Relaxed structures: IBr

Hydrostatic pressure was applied to IBr. The atoms and the lattice relaxed at each pressure.

IBr (P21/c), relaxed in LDA (VASP):
{"group": "P2_1/c", "cell": {"a": 11.608, "b": 4.244, "c": 12.356, "beta": 120.62}, "sites": [["Br", "4e", 0.0869, 0.1446, 0.3819], ["Br", "4e", 0.4975, 0.106, 0.1406], ["I", "4e", 0.1922, 0.1068, 0.115], ["I", "4e", 0.3037, 0.6511, 0.8673]]}

IBr (P21/c), relaxed in PBEsol+D3 (SIESTA):
{"group": "P2_1/c", "cell": {"a": 11.707, "b": 4.177, "c": 12.562, "beta": 120.48}, "sites": [["Br", "4e", 0.0837, 0.1377, 0.3808], ["Br", "4e", 0.4916, 0.1071, 0.1379], ["I", "4e", 0.1927, 0.1074, 0.1144], ["I", "4e", 0.3044, 0.6543, 0.8673]]}

IBr (P21/c), at 1 GPa, relaxed in rVV10 (our DFT code):
{"group": "P2_1/c", "cell": {"a": 11.871, "b": 4.203, "c": 12.797, "beta": 120.46}, "sites": [["Br", "4e", 0.081, 0.1392, 0.3778], ["Br", "4e", 0.488, 0.1222, 0.1348], ["I", "4e", 0.1907, 0.1076, 0.1083], ["I", "4e", 0.3036, 0.6514, 0.8607]]}

IBr (P21/c), at 1 GPa, relaxed in LDA (VASP):
{"group": "P2_1/c", "cell": {"a": 11.437, "b": 4.084, "c": 12.399, "beta": 121.03}, "sites": [["Br", "4e", 0.083, 0.1407, 0.38], ["Br", "4e", 0.4884, 0.1036, 0.1358], ["I", "4e", 0.1916, 0.1015, 0.1145], ["I", "4e", 0.304, 0.659, 0.8662]]}

IBr (P21/c), at 1 GPa, relaxed in r2SCAN+D3(BJ) (our DFT code) (doubtful: it relaxed to a cell whose proportions differ from the given one's by over 8%):
{"group": "P2_1/c", "cell": {"a": 12.325, "b": 4.253, "c": 12.053, "beta": 117.95}, "sites": [["Br", "4e", 0.0841, 0.141, 0.3828], ["Br", "4e", 0.4697, 0.6179, 0.3416], ["I", "4e", 0.1843, 0.1159, 0.113], ["I", "4e", 0.2947, 0.6412, 0.8708]]}

IBr (P21/c), at 1 GPa, relaxed in HSE06+D3(BJ) (our DFT code) (doubtful: it relaxed to a cell whose proportions differ from the given one's by over 8%):
{"group": "P2_1/c", "cell": {"a": 12.208, "b": 4.175, "c": 11.974, "beta": 118.5}, "sites": [["Br", "4e", 0.0827, 0.1392, 0.3815], ["Br", "4e", 0.4706, 0.6164, 0.3426], ["I", "4e", 0.183, 0.1193, 0.1094], ["I", "4e", 0.2959, 0.6461, 0.8703]]}

IBr (P21/c), at 2 GPa, relaxed in rVV10 (our DFT code):
{"group": "P2_1/c", "cell": {"a": 11.735, "b": 4.106, "c": 12.757, "beta": 120.8}, "sites": [["Br", "4e", 0.0792, 0.136, 0.3777], ["Br", "4e", 0.485, 0.1148, 0.1338], ["I", "4e", 0.1904, 0.1043, 0.1099], ["I", "4e", 0.3037, 0.6577, 0.8621]]}

IBr (P21/c), at 2 GPa, relaxed in LDA (VASP):
{"group": "P2_1/c", "cell": {"a": 11.331, "b": 3.988, "c": 12.383, "beta": 121.31}, "sites": [["Br", "4e", 0.0809, 0.1379, 0.3795], ["Br", "4e", 0.4858, 0.0977, 0.1347], ["I", "4e", 0.1911, 0.0987, 0.1156], ["I", "4e", 0.3036, 0.664, 0.8671]]}

IBr (P21/c), at 2 GPa, relaxed in r2SCAN+D3(BJ) (our DFT code) (doubtful: it relaxed to a cell whose proportions differ from the given one's by over 8%):
{"group": "P2_1/c", "cell": {"a": 12.037, "b": 4.156, "c": 12.051, "beta": 118.67}, "sites": [["Br", "4e", 0.0823, 0.1399, 0.382], ["Br", "4e", 0.4774, 0.606, 0.3462], ["I", "4e", 0.186, 0.1109, 0.1143], ["I", "4e", 0.2967, 0.6485, 0.8722]]}

IBr (P21/c), at 2 GPa, relaxed in HSE06+D3(BJ) (our DFT code) (doubtful: it relaxed to a cell whose proportions differ from the given one's by over 8%):
{"group": "P2_1/c", "cell": {"a": 11.945, "b": 4.077, "c": 11.954, "beta": 119.02}, "sites": [["Br", "4e", 0.0809, 0.1387, 0.3807], ["Br", "4e", 0.4771, 0.6058, 0.3464], ["I", "4e", 0.1846, 0.1148, 0.1109], ["I", "4e", 0.2972, 0.6516, 0.8714]]}

IBr (P21/c), at 3 GPa, relaxed in rVV10 (our DFT code):
{"group": "P2_1/c", "cell": {"a": 11.626, "b": 4.032, "c": 12.713, "beta": 121.07}, "sites": [["Br", "4e", 0.078, 0.1337, 0.3777], ["Br", "4e", 0.4833, 0.1084, 0.1333], ["I", "4e", 0.1903, 0.1019, 0.1117], ["I", "4e", 0.3035, 0.6622, 0.8636]]}

IBr (P21/c), at 3 GPa, relaxed in LDA (VASP):
{"group": "P2_1/c", "cell": {"a": 11.251, "b": 3.916, "c": 12.363, "beta": 121.6}, "sites": [["Br", "4e", 0.0794, 0.1358, 0.3794], ["Br", "4e", 0.4849, 0.0925, 0.1346], ["I", "4e", 0.191, 0.0972, 0.1169], ["I", "4e", 0.3032, 0.6668, 0.8683]]}

IBr (P21/c), at 3 GPa, relaxed in r2SCAN+D3(BJ) (our DFT code):
{"group": "P2_1/c", "cell": {"a": 11.838, "b": 4.075, "c": 12.055, "beta": 119.11}, "sites": [["Br", "4e", 0.0807, 0.1388, 0.3813], ["Br", "4e", 0.4834, 0.5997, 0.3497], ["I", "4e", 0.1873, 0.1077, 0.1153], ["I", "4e", 0.2976, 0.6529, 0.8726]]}

IBr (P21/c), at 3 GPa, relaxed in HSE06+D3(BJ) (our DFT code):
{"group": "P2_1/c", "cell": {"a": 11.762, "b": 3.997, "c": 11.939, "beta": 119.35}, "sites": [["Br", "4e", 0.0794, 0.1378, 0.3801], ["Br", "4e", 0.4822, 0.6001, 0.3494], ["I", "4e", 0.1857, 0.1116, 0.112], ["I", "4e", 0.2977, 0.6554, 0.8719]]}

IBr (P21/c), at 4 GPa, relaxed in rVV10 (our DFT code):
{"group": "P2_1/c", "cell": {"a": 11.535, "b": 3.971, "c": 12.679, "beta": 121.33}, "sites": [["Br", "4e", 0.077, 0.132, 0.3777], ["Br", "4e", 0.4819, 0.1033, 0.1331], ["I", "4e", 0.1902, 0.0999, 0.1131], ["I", "4e", 0.3034, 0.6656, 0.8648]]}

IBr (P21/c), at 4 GPa, relaxed in LDA (VASP):
{"group": "P2_1/c", "cell": {"a": 11.174, "b": 3.857, "c": 12.355, "beta": 121.89}, "sites": [["Br", "4e", 0.0782, 0.1342, 0.3791], ["Br", "4e", 0.4831, 0.089, 0.1341], ["I", "4e", 0.1908, 0.0955, 0.1178], ["I", "4e", 0.303, 0.6697, 0.8689]]}

IBr (P21/c), at 4 GPa, relaxed in BEEF-vdW (VASP):
{"group": "P2_1/c", "cell": {"a": 11.741, "b": 4.078, "c": 12.502, "beta": 120.36}, "sites": [["Br", "4e", 0.0815, 0.1395, 0.381], ["Br", "4e", 0.4991, 0.1064, 0.1402], ["I", "4e", 0.1901, 0.1079, 0.1139], ["I", "4e", 0.3011, 0.6526, 0.8665]]}

IBr (P21/c), at 4 GPa, relaxed in r2SCAN+D3(BJ) (our DFT code):
{"group": "P2_1/c", "cell": {"a": 11.652, "b": 4.006, "c": 12.112, "beta": 119.66}, "sites": [["Br", "4e", 0.0795, 0.1386, 0.3806], ["Br", "4e", 0.4907, 0.5967, 0.354], ["I", "4e", 0.1886, 0.1052, 0.1157], ["I", "4e", 0.2986, 0.656, 0.8717]]}

IBr (P21/c), at 4 GPa, relaxed in HSE06+D3(BJ) (our DFT code):
{"group": "P2_1/c", "cell": {"a": 11.586, "b": 3.93, "c": 11.957, "beta": 119.71}, "sites": [["Br", "4e", 0.078, 0.1377, 0.3794], ["Br", "4e", 0.4878, 0.5962, 0.3526], ["I", "4e", 0.1869, 0.1089, 0.1128], ["I", "4e", 0.2983, 0.6581, 0.8715]]}

IBr (P21/c), at 4 GPa, relaxed in PBEsol+D3 (SIESTA):
{"group": "P2_1/c", "cell": {"a": 11.251, "b": 3.863, "c": 12.5, "beta": 121.74}, "sites": [["Br", "4e", 0.0759, 0.1281, 0.378], ["Br", "4e", 0.4757, 0.0924, 0.1321], ["I", "4e", 0.191, 0.0958, 0.1173], ["I", "4e", 0.3055, 0.6748, 0.8698]]}
